Trigonal Cs5LiSbAs from first principles

Cs5LiSbAs was derived from K5LiSb2 (R-3m) by replacing 50% of the Sb by As in an ordered pattern, then replacing K by Cs.

We optimised the atoms and lattice with plane-wave HSE06 in VASP, keeping the symmetry. We then ran TASK (GPAW) on the result. For comparison we relaxed it with r2SCAN (VASP) and the machine-learned potential PET-OMat-S.

Computing times, on virtual CPUs of a shared Intel Xeon server
Method | k-points | One run
HSE06 (VASP) | 3×3×3 | not given
r2SCAN (VASP) | 5×5×5 | not given
LAK (VASP) | 5×5×5 | not given
TASK (GPAW) | 5×5×5 | 11 min on 4 CPUs
PET-OMat-S | n/a | under 1 s on 1 CPU
One run is the wall time to compute the 8-atom cell from scratch, at fixed geometry with those k-points, plus any analysis of its bands, orbitals and charges, which differs between methods. Semilocal runs correct the energies, forces and stresses of HSE06 (VASP) for a coarse k-mesh, and a single run's time leaves them out.

Spin-orbit coupling is left out of the properties listed below, though the crystal holds Sb. TASK is a meta-GGA for band gaps, whose exchange depends strongly on the kinetic energy density, with LDA correlation. The HSE06 k-mesh is coarse, which can put its gap about 0.05 eV off.

data_Cs5LiSbAs
_symmetry_space_group_name_H-M 'R3m'
_symmetry_Int_Tables_number 160
_cell_length_a 6.4
_cell_length_b 6.4
_cell_length_c 29.962
_cell_angle_alpha 90
_cell_angle_beta 90
_cell_angle_gamma 120
loop_
_atom_site_label
_atom_site_fract_x
_atom_site_fract_y
_atom_site_fract_z
Li1 0 0 0.5055
Cs1 0 0 0.999
Cs2 0 0 0.8654
Cs3 0 0 0.1344
Cs4 0 0 0.713
Cs5 0 0 0.2801
As1 0 0 0.5868
Sb1 0 0 0.4159

At 0 K, PET-OMat-S finds no imaginary vibration in a supercell of 32 atoms.

Property | HSE06 | r2SCAN | PET-OMat-S | TASK
Band gap (eV) | 1.22 | 1.16 | n/a | 2.44
Formation energy (eV/atom) | −0.421 | −0.533 | −0.376 | n/a
Volume per atom (Å³) | 44.29 | 44.01 | 45.49 | n/a
Bulk modulus (GPa) | n/a | n/a | 11 | n/a
Harmonic-mean electron mass (m_e) | 0.196 | 0.211 | n/a | n/a
Harmonic-mean hole mass (m_e) | 1.08 | 1.17 | n/a | n/a

In HSE06 the gap is indirect; the conduction edge is mainly Cs s and Sb s. Local-orbital PBEsol in the program SIESTA disagrees on the band gap, giving 0.51 eV. The hybrid DD-r2SCANH in the program VASP has no result, as it needs a permittivity, and no sound one was reached.